Relaxed structures: UAs

In UAs, every As atom was replaced by Sb or Bi. Each began in the structure of UAs, and the atoms and the lattice relaxed within its symmetry.

UAs (Fm-3m), spin-polarized, relaxed in HISS (doubtful):
{"group": "Fm-3m", "cell": {"a": 6.044}, "sites": [["As", "4a", 0, 0, 0], ["U", "4b", 0, 0, 0.5]]}

USb (Fm-3m), spin-polarized, relaxed in HSE06:
{"group": "Fm-3m", "cell": {"a": 6.387}, "sites": [["Sb", "4a", 0, 0, 0], ["U", "4b", 0, 0, 0.5]]}

USb (Fm-3m), spin-polarized, relaxed in HISS:
{"group": "Fm-3m", "cell": {"a": 6.439}, "sites": [["Sb", "4a", 0, 0, 0], ["U", "4b", 0, 0, 0.5]]}

UBi (Fm-3m), spin-polarized, relaxed in HISS:
{"group": "Fm-3m", "cell": {"a": 6.56}, "sites": [["Bi", "4a", 0, 0, 0], ["U", "4b", 0, 0, 0.5]]}
